Relaxed structures: Na2Nb2Se3S

One point defect at a time was put into Na2Nb2Se3S: Na vacancy (next to 3 S and 3 Se); Se vacancy (site 3 of 3); H interstitial. The perfect cell has 32 atoms. Its lattice was held, and the atoms relaxed.

Na2Nb2Se3S (P3m1), relaxed in r2SCAN:
{"group": "P3m1", "cell": {"a": 3.526, "c": 14.684}, "sites": [["Na", "1a", 0, 0, 0.4906], ["Na", "1a", 0, 0, 0.999], ["Nb", "1a", 0, 0, 0.2347], ["Nb", "1a", 0, 0, 0.7439], ["S", "1c", "2/3", "1/3", 0.1315], ["Se", "1b", "1/3", "2/3", 0.6314], ["Se", "1b", "1/3", "2/3", 0.8563], ["Se", "1c", "2/3", "1/3", 0.3477]]}

Na2Nb2Se3S (P3m1), relaxed in r2SCAN+rVV10:
{"group": "P3m1", "cell": {"a": 3.51, "c": 14.62}, "sites": [["Na", "1b", "1/3", "2/3", 0.001], ["Na", "1b", "1/3", "2/3", 0.5095], ["Nb", "1b", "1/3", "2/3", 0.2561], ["Nb", "1b", "1/3", "2/3", 0.7653], ["S", "1c", "2/3", "1/3", 0.869], ["Se", "1a", 0, 0, 0.1431], ["Se", "1a", 0, 0, 0.3692], ["Se", "1c", "2/3", "1/3", 0.6517]]}

A neutral Na vacancy (next to 3 S and 3 Se) in Na2Nb2Se3S (P3m1), 32-atom cell, spin-polarized, relaxed in r2SCAN:
{"group": "P3m1", "cell": {"a": 7.053, "c": 14.684}, "sites": [["Na", "1a", 0, 0, 0.4902], ["Na", "3d", 0, 0.5, 0.9993], ["Na", "3d", 0.5, 0.0001, 0.4901], ["Nb", "1a", 0, 0, 0.2339], ["Nb", "1a", 0, 0, 0.7436], ["Nb", "3d", 0.0022, 0.5011, 0.7434], ["Nb", "3d", 0.5011, 0.0022, 0.235], ["S", "1b", "1/3", "2/3", 0.1334], ["S", "3d", 0.3331, 0.1665, 0.1332], ["Se", "1b", "1/3", "2/3", 0.3474], ["Se", "1c", "2/3", "1/3", 0.6315], ["Se", "1c", "2/3", "1/3", 0.8549], ["Se", "3d", 0.1657, 0.3315, 0.8555], ["Se", "3d", 0.1666, 0.3332, 0.6307], ["Se", "3d", 0.3326, 0.1663, 0.348]]}

A neutral Na vacancy (next to 3 S and 3 Se) in Na2Nb2Se3S (P3m1), 32-atom cell, spin-polarized, relaxed in PBEsol:
{"group": "P3m1", "cell": {"a": 6.957, "c": 14.738}, "sites": [["Na", "1b", "1/3", "2/3", 0.4899], ["Na", "3d", 0.3332, 0.1666, 0.4898], ["Na", "3d", 0.3334, 0.1667, 0], ["Nb", "1b", "1/3", "2/3", 0.2338], ["Nb", "1b", "1/3", "2/3", 0.7436], ["Nb", "3d", 0.3313, 0.1656, 0.2347], ["Nb", "3d", 0.3355, 0.1678, 0.7435], ["S", "1c", "2/3", "1/3", 0.1343], ["S", "3d", 0.167, 0.3341, 0.1338], ["Se", "1a", 0, 0, 0.6323], ["Se", "1a", 0, 0, 0.8543], ["Se", "1c", "2/3", "1/3", 0.3463], ["Se", "3d", 0.0001, 0.5001, 0.6315], ["Se", "3d", 0.002, 0.501, 0.8552], ["Se", "3d", 0.167, 0.334, 0.3469]]}

A neutral Na vacancy (next to 3 S and 3 Se) in Na2Nb2Se3S (P3m1), 32-atom cell, spin-polarized, relaxed in r2SCAN+rVV10:
{"group": "P3m1", "cell": {"a": 7.021, "c": 14.62}, "sites": [["Na", "1b", "1/3", "2/3", 0.49], ["Na", "3d", 0.3331, 0.1665, 0.49], ["Na", "3d", 0.3333, 0.1666, 0.9993], ["Nb", "1b", "1/3", "2/3", 0.2336], ["Nb", "1b", "1/3", "2/3", 0.7438], ["Nb", "3d", 0.3316, 0.1658, 0.2347], ["Nb", "3d", 0.3357, 0.1679, 0.7438], ["S", "1c", "2/3", "1/3", 0.1325], ["S", "3d", 0.167, 0.3339, 0.1323], ["Se", "1a", 0, 0, 0.6312], ["Se", "1a", 0, 0, 0.8557], ["Se", "1c", "2/3", "1/3", 0.3479], ["Se", "3d", 0.0001, 0.5, 0.6303], ["Se", "3d", 0.0023, 0.5012, 0.8566], ["Se", "3d", 0.167, 0.334, 0.3483]]}

A neutral Se vacancy (site 3 of 3) in Na2Nb2Se3S (P3m1), 32-atom cell, relaxed in r2SCAN:
{"group": "P3m1", "cell": {"a": 7.053, "c": 14.684}, "sites": [["Na", "1c", "2/3", "1/3", 0], ["Na", "1c", "2/3", "1/3", 0.4911], ["Na", "3d", 0.1649, 0.3298, 0.4875], ["Na", "3d", 0.1659, 0.3317, 0], ["Nb", "1c", "2/3", "1/3", 0.2363], ["Nb", "1c", "2/3", "1/3", 0.7424], ["Nb", "3d", 0.1632, 0.3265, 0.236], ["Nb", "3d", 0.1669, 0.3338, 0.7428], ["S", "1a", 0, 0, 0.1344], ["S", "3d", 0.004, 0.502, 0.1334], ["Se", "1b", "1/3", "2/3", 0.6299], ["Se", "1b", "1/3", "2/3", 0.8556], ["Se", "3d", 0.3319, 0.166, 0.6301], ["Se", "3d", 0.3337, 0.1668, 0.8552], ["Se", "3d", 0.5011, 0.0022, 0.3495]]}

A neutral Se vacancy (site 3 of 3) in Na2Nb2Se3S (P3m1), 32-atom cell, relaxed in PBEsol:
{"group": "P3m1", "cell": {"a": 6.957, "c": 14.738}, "sites": [["Na", "1c", "2/3", "1/3", 0.0006], ["Na", "1c", "2/3", "1/3", 0.4913], ["Na", "3d", 0.1639, 0.3277, 0.4866], ["Na", "3d", 0.1658, 0.3316, 0.0002], ["Nb", "1c", "2/3", "1/3", 0.2359], ["Nb", "1c", "2/3", "1/3", 0.7423], ["Nb", "3d", 0.1633, 0.3267, 0.2361], ["Nb", "3d", 0.1669, 0.3339, 0.7427], ["S", "1a", 0, 0, 0.1353], ["S", "3d", 0.0054, 0.5027, 0.1347], ["Se", "1b", "1/3", "2/3", 0.6304], ["Se", "1b", "1/3", "2/3", 0.8548], ["Se", "3d", 0.3318, 0.1659, 0.6309], ["Se", "3d", 0.3338, 0.1669, 0.8545], ["Se", "3d", 0.5014, 0.0028, 0.3486]]}

A neutral Se vacancy (site 3 of 3) in Na2Nb2Se3S (P3m1), 32-atom cell, relaxed in r2SCAN+rVV10:
{"group": "P3m1", "cell": {"a": 7.021, "c": 14.62}, "sites": [["Na", "1c", "2/3", "1/3", 0], ["Na", "1c", "2/3", "1/3", 0.4912], ["Na", "3d", 0.1643, 0.3286, 0.4872], ["Na", "3d", 0.1659, 0.3319, 0.9998], ["Nb", "1c", "2/3", "1/3", 0.2364], ["Nb", "1c", "2/3", "1/3", 0.7425], ["Nb", "3d", 0.163, 0.3261, 0.2361], ["Nb", "3d", 0.1669, 0.3337, 0.7429], ["S", "1a", 0, 0, 0.1336], ["S", "3d", 0.0042, 0.5021, 0.133], ["Se", "1b", "1/3", "2/3", 0.6292], ["Se", "1b", "1/3", "2/3", 0.8563], ["Se", "3d", 0.3319, 0.166, 0.6296], ["Se", "3d", 0.3337, 0.1669, 0.856], ["Se", "3d", 0.5011, 0.0023, 0.3502]]}

A neutral H interstitial in Na2Nb2Se3S (P3m1), 32-atom cell, relaxed in r2SCAN:
{"group": "P3m1", "cell": {"a": 7.053, "c": 14.684}, "sites": [["H", "1c", "2/3", "1/3", 0.7474], ["Na", "1b", "1/3", "2/3", 0.0069], ["Na", "1b", "1/3", "2/3", 0.489], ["Na", "3d", 0.3328, 0.1664, 0.4912], ["Na", "3d", 0.3329, 0.1665, 0.005], ["Nb", "1b", "1/3", "2/3", 0.238], ["Nb", "1b", "1/3", "2/3", 0.7473], ["Nb", "3d", 0.3333, 0.1666, 0.238], ["Nb", "3d", 0.3373, 0.1687, 0.7475], ["S", "1c", "2/3", "1/3", 0.1348], ["S", "3d", 0.1665, 0.333, 0.135], ["Se", "1a", 0, 0, 0.6353], ["Se", "1a", 0, 0, 0.8595], ["Se", "1c", "2/3", "1/3", 0.3512], ["Se", "3d", 0.0052, 0.5026, 0.6322], ["Se", "3d", 0.0053, 0.5027, 0.8624], ["Se", "3d", 0.1664, 0.3328, 0.3509]]}

A neutral H interstitial in Na2Nb2Se3S (P3m1), 32-atom cell, relaxed in PBEsol:
{"group": "P3m1", "cell": {"a": 6.957, "c": 14.738}, "sites": [["H", "1c", "2/3", "1/3", 0.7475], ["Na", "1b", "1/3", "2/3", 0.0073], ["Na", "1b", "1/3", "2/3", 0.4889], ["Na", "3d", 0.333, 0.1665, 0.4908], ["Na", "3d", 0.3332, 0.1666, 0.0056], ["Nb", "1b", "1/3", "2/3", 0.2375], ["Nb", "1b", "1/3", "2/3", 0.7475], ["Nb", "3d", 0.3333, 0.1666, 0.2376], ["Nb", "3d", 0.3349, 0.1675, 0.7476], ["S", "1c", "2/3", "1/3", 0.1357], ["S", "3d", 0.1665, 0.333, 0.1359], ["Se", "1a", 0, 0, 0.6355], ["Se", "1a", 0, 0, 0.8596], ["Se", "1c", "2/3", "1/3", 0.35], ["Se", "3d", 0.0046, 0.5023, 0.6335], ["Se", "3d", 0.0047, 0.5023, 0.8614], ["Se", "3d", 0.1665, 0.3329, 0.3497]]}

A neutral H interstitial in Na2Nb2Se3S (P3m1), 32-atom cell, relaxed in r2SCAN+rVV10:
{"group": "P3m1", "cell": {"a": 7.021, "c": 14.62}, "sites": [["H", "1c", "2/3", "1/3", 0.7474], ["Na", "1b", "1/3", "2/3", 0.0067], ["Na", "1b", "1/3", "2/3", 0.4891], ["Na", "3d", 0.333, 0.1665, 0.4913], ["Na", "3d", 0.3331, 0.1665, 0.0048], ["Nb", "1b", "1/3", "2/3", 0.238], ["Nb", "1b", "1/3", "2/3", 0.7474], ["Nb", "3d", 0.3331, 0.1666, 0.238], ["Nb", "3d", 0.3367, 0.1683, 0.7475], ["S", "1c", "2/3", "1/3", 0.1342], ["S", "3d", 0.1665, 0.333, 0.1344], ["Se", "1a", 0, 0, 0.6344], ["Se", "1a", 0, 0, 0.8603], ["Se", "1c", "2/3", "1/3", 0.3517], ["Se", "3d", 0.0051, 0.5025, 0.6317], ["Se", "3d", 0.0052, 0.5026, 0.863], ["Se", "3d", 0.1664, 0.3329, 0.3515]]}
